Relaxed structures: Mn3PtPdNi7

Hydrostatic pressure was applied to Mn3PtPdNi7. The atoms and the lattice relaxed at each pressure.

Mn3PtPdNi7 (Pmmm), spin-polarized, relaxed in SOGGA (VASP):
{"group": "Pmmm", "cell": {"a": 3.634, "b": 3.65, "c": 10.458}, "sites": [["Mn", "1a", 0, 0, 0], ["Mn", "2q", 0, 0, 0.3178], ["Ni", "1f", 0.5, 0.5, 0], ["Ni", "2r", 0, 0.5, 0.1588], ["Ni", "2s", 0.5, 0, 0.1586], ["Ni", "2t", 0.5, 0.5, 0.319], ["Pd", "1g", 0, 0.5, 0.5], ["Pt", "1d", 0.5, 0, 0.5]]}

Mn3PtPdNi7 (Pmmm), at 1.5 GPa, spin-polarized, relaxed in PBEsol (Quantum ESPRESSO):
{"group": "Pmmm", "cell": {"a": 3.637, "b": 3.654, "c": 10.46}, "sites": [["Mn", "1a", 0, 0, 0], ["Mn", "2q", 0, 0, 0.3175], ["Ni", "1f", 0.5, 0.5, 0], ["Ni", "2r", 0, 0.5, 0.1588], ["Ni", "2s", 0.5, 0, 0.1585], ["Ni", "2t", 0.5, 0.5, 0.3187], ["Pd", "1g", 0, 0.5, 0.5], ["Pt", "1d", 0.5, 0, 0.5]]}

Mn3PtPdNi7 (Pmmm), at 1.5 GPa, spin-polarized, relaxed in SOGGA (VASP):
{"group": "Pmmm", "cell": {"a": 3.626, "b": 3.641, "c": 10.429}, "sites": [["Mn", "1a", 0, 0, 0], ["Mn", "2q", 0, 0, 0.3177], ["Ni", "1f", 0.5, 0.5, 0], ["Ni", "2r", 0, 0.5, 0.1588], ["Ni", "2s", 0.5, 0, 0.1586], ["Ni", "2t", 0.5, 0.5, 0.3189], ["Pd", "1g", 0, 0.5, 0.5], ["Pt", "1d", 0.5, 0, 0.5]]}

Mn3PtPdNi7 (Pmmm), at 3 GPa, spin-polarized, relaxed in PBEsol (Quantum ESPRESSO):
{"group": "Pmmm", "cell": {"a": 3.63, "b": 3.646, "c": 10.432}, "sites": [["Mn", "1a", 0, 0, 0], ["Mn", "2q", 0, 0, 0.3174], ["Ni", "1f", 0.5, 0.5, 0], ["Ni", "2r", 0, 0.5, 0.1588], ["Ni", "2s", 0.5, 0, 0.1585], ["Ni", "2t", 0.5, 0.5, 0.3186], ["Pd", "1g", 0, 0.5, 0.5], ["Pt", "1d", 0.5, 0, 0.5]]}

Mn3PtPdNi7 (Pmmm), at 3 GPa, spin-polarized, relaxed in SOGGA (VASP):
{"group": "Pmmm", "cell": {"a": 3.619, "b": 3.633, "c": 10.4}, "sites": [["Mn", "1a", 0, 0, 0], ["Mn", "2q", 0, 0, 0.3176], ["Ni", "1f", 0.5, 0.5, 0], ["Ni", "2r", 0, 0.5, 0.1587], ["Ni", "2s", 0.5, 0, 0.1586], ["Ni", "2t", 0.5, 0.5, 0.3188], ["Pd", "1g", 0, 0.5, 0.5], ["Pt", "1d", 0.5, 0, 0.5]]}

Mn3PtPdNi7 (Pmmm), at 6 GPa, spin-polarized, relaxed in PBEsol (Quantum ESPRESSO):
{"group": "Pmmm", "cell": {"a": 3.616, "b": 3.63, "c": 10.374}, "sites": [["Mn", "1a", 0, 0, 0], ["Mn", "2q", 0, 0, 0.3171], ["Ni", "1f", 0.5, 0.5, 0], ["Ni", "2r", 0, 0.5, 0.1586], ["Ni", "2s", 0.5, 0, 0.1584], ["Ni", "2t", 0.5, 0.5, 0.3183], ["Pd", "1g", 0, 0.5, 0.5], ["Pt", "1d", 0.5, 0, 0.5]]}

Mn3PtPdNi7 (Pmmm), at 6 GPa, spin-polarized, relaxed in SOGGA (VASP):
{"group": "Pmmm", "cell": {"a": 3.605, "b": 3.618, "c": 10.346}, "sites": [["Mn", "1a", 0, 0, 0], ["Mn", "2q", 0, 0, 0.3174], ["Ni", "1f", 0.5, 0.5, 0], ["Ni", "2r", 0, 0.5, 0.1586], ["Ni", "2s", 0.5, 0, 0.1585], ["Ni", "2t", 0.5, 0.5, 0.3186], ["Pd", "1g", 0, 0.5, 0.5], ["Pt", "1d", 0.5, 0, 0.5]]}
